Relaxed structures: Li3AlGa2S6

In a sheet of Li3AlGa2S6, every Al atom was replaced by Sc, Fe or In. Each began in the structure of Li3AlGa2S6, and the atoms and the in-plane lattice relaxed within its symmetry.

A sheet of Li3AlGa2S6, relaxed in PBEsol:
12
Lattice="5.4622 0 0 -2.7311 8.1922 0 0 0 15.6119" pbc="T T F"
S 4.097 1.365 6.486
S 1.381 4.109 6.509
S -1.381 6.814 6.509
Li 0 0.013 7.806
Ga 0 2.736 7.806
Li 2.731 2.718 7.806
Li 0 5.462 7.806
Al 2.731 5.462 7.806
Ga 0 8.187 7.806
S 1.366 1.365 9.126
S 4.081 4.109 9.103
S 1.381 6.814 9.103

A sheet of Li3ScGa2S6, relaxed in PBEsol:
12
Lattice="5.6962 0 0 -2.8481 8.548 0 0 0 15.714" pbc="T T F"
S 4.272 1.425 6.58
S 1.36 4.186 6.626
S -1.36 7.212 6.626
Li 0 0.049 7.857
Ga 2.848 0.065 7.857
Ga 0 2.785 7.857
Li 2.848 2.801 7.857
Li 0 5.699 7.857
Sc 2.848 5.699 7.857
S 1.424 1.425 9.134
S -1.36 4.186 9.088
S 1.36 7.212 9.088

A sheet of Li3Ga2FeS6, spin-polarized, not the ground state, relaxed in PBEsol:
12
Lattice="5.4728 0 0 -2.7364 8.2206 0 0 0 15.695" pbc="T T F"
S 4.105 1.37 6.531
S 1.385 4.125 6.576
S -1.385 6.836 6.576
Ga 2.736 0.005 7.847
Ga 0 2.736 7.847
Li 2.736 2.742 7.847
Li 0 5.48 7.847
Fe 2.736 5.48 7.847
Li 2.736 8.218 7.847
S 4.088 4.125 9.119
S 1.385 6.836 9.119
S 1.368 1.37 9.164

A sheet of Li3InGa2S6, relaxed in PBEsol (doubtful):
12
Lattice="5.5965 0 0 -2.7982 8.3983 0 0 0 15.7245" pbc="T T F"
S 1.308 4.099 6.512
S -1.308 7.099 6.512
S 4.197 1.4 6.56
Li 0 0.022 7.862
Ga 2.798 0.05 7.862
Ga 0 2.749 7.862
Li 2.798 2.777 7.862
Li 0 5.599 7.862
In 2.798 5.599 7.862
S 1.399 1.4 9.164
S -1.308 4.099 9.212
S 1.308 7.099 9.212

A sheet of Li3ScGa2S6, held on the lattice of Li3AlGa2S6, relaxed in PBEsol:
12
Lattice="5.4622 0 0 -2.7311 8.1923 0 0 0 15.6119" pbc="T T F"
S 4.097 1.365 6.464
S 1.303 4.011 6.485
S -1.303 6.912 6.485
Li 0 0.052 7.806
Ga 2.731 0.055 7.806
Ga 0 2.676 7.806
Li 2.731 2.679 7.806
Li 0 5.462 7.806
Sc 2.731 5.462 7.806
S 1.366 1.365 9.148
S -1.303 4.011 9.127
S 1.303 6.912 9.127
